Relaxed structures: InAl2N3

Films of InAl2N3 with (11-20) faces were cut to different thicknesses. Each has the bulk's composition, and bare surfaces. The in-plane lattice was held at the bulk's, and all atoms relaxed.

The (11-20) surface of InAl2N3 (P3m1), 4.9 Å film, relaxed in PBE:
18
Lattice="8.083 0 0 0 5.6368 0 0 0 16.2544" pbc="T T F"
N 4.465 0.938 6.266
In 5.474 4.786 6.45
N 1.96 2.728 6.614
N 7.544 4.591 6.574
Al 2.71 1.082 6.73
Al 0.182 2.937 6.768
In 5.33 1.821 8.127
N 7.514 1.776 8.127
Al 2.625 3.731 8.127
N 4.505 3.761 8.127
Al 0.049 5.573 8.127
N 1.993 5.582 8.127
Al 2.71 1.082 9.524
Al 0.182 2.937 9.487
N 1.96 2.728 9.641
N 7.544 4.591 9.68
In 5.474 4.786 9.804
N 4.465 0.938 9.989

The (11-20) surface of InAl2N3 (P3m1), 6.5 Å film, relaxed in PBE:
24
Lattice="8.083 0 0 0 5.6368 0 0 0 17.8816" pbc="T T F"
N 4.456 0.958 6.219
In 5.462 4.808 6.439
N 7.521 4.57 6.627
N 1.962 2.732 6.682
Al 2.728 1.096 6.796
Al 0.193 2.941 6.865
In 5.376 1.844 7.999
N 7.548 1.78 8.144
Al 2.634 3.765 8.089
N 4.509 3.774 8.076
Al 0.068 5.586 8.078
N 1.999 5.603 8.122
N 7.548 4.598 9.738
Al 2.634 0.946 9.793
N 4.509 0.956 9.805
Al 0.068 2.768 9.803
N 1.999 2.784 9.759
In 5.376 4.663 9.883
Al 0.193 0.122 11.017
Al 2.728 3.915 11.086
N 1.962 5.551 11.199
N 7.521 1.752 11.255
In 5.462 1.989 11.442
N 4.456 3.777 11.663

The (11-20) surface of InAl2N3 (P3m1), 8.1 Å film, relaxed in PBE:
30
Lattice="8.083 0 0 0 5.6368 0 0 0 19.5088" pbc="T T F"
N 4.44 0.958 6.184
In 5.474 4.824 6.389
N 1.958 2.731 6.696
N 7.528 4.592 6.651
Al 2.722 1.094 6.798
Al 0.193 2.957 6.876
In 5.363 1.844 7.971
N 4.511 3.775 8.011
Al 2.635 3.754 8.127
Al 0.073 5.593 8.135
N 7.541 1.794 8.17
N 2.005 5.605 8.156
Al 2.619 0.941 9.754
N 4.504 0.953 9.754
Al 0.087 2.778 9.754
N 2.018 2.812 9.754
N 7.612 4.644 9.754
In 5.414 4.656 9.754
N 7.541 1.794 11.339
Al 2.635 3.754 11.382
Al 0.073 5.593 11.374
N 2.005 5.605 11.353
In 5.363 1.844 11.537
N 4.511 3.775 11.498
Al 0.193 2.957 12.632
Al 2.722 1.094 12.711
N 1.958 2.731 12.813
N 7.528 4.592 12.857
In 5.474 4.824 13.12
N 4.44 0.958 13.324

The (11-20) surface of InAl2N3 (P3m1), 9.8 Å film, relaxed in PBE:
36
Lattice="8.083 0 0 0 5.6368 0 0 0 21.136" pbc="T T F"
N 4.426 0.958 6.158
In 5.471 4.831 6.372
N 1.954 2.729 6.72
N 7.522 4.598 6.675
Al 2.718 1.09 6.81
Al 0.192 2.964 6.904
In 5.374 1.856 7.922
N 4.509 3.777 7.985
Al 2.637 3.758 8.137
N 7.542 1.802 8.193
Al 0.074 5.602 8.151
N 2.003 5.606 8.17
N 4.508 0.955 9.691
In 5.405 4.66 9.727
Al 2.626 0.942 9.785
Al 0.098 2.783 9.803
N 2.021 2.813 9.784
N 7.604 4.643 9.777
Al 0.098 5.601 11.333
In 5.405 1.842 11.409
N 7.604 1.825 11.359
Al 2.626 3.761 11.351
N 4.508 3.774 11.445
N 2.021 5.631 11.352
N 7.542 4.62 12.943
Al 2.637 0.94 12.999
Al 0.074 2.784 12.985
N 2.003 2.788 12.966
N 4.509 0.959 13.151
In 5.374 4.674 13.214
Al 0.192 0.145 14.232
Al 2.718 3.909 14.326
N 1.954 5.547 14.416
N 7.522 1.779 14.461
In 5.471 2.013 14.764
N 4.426 3.776 14.978
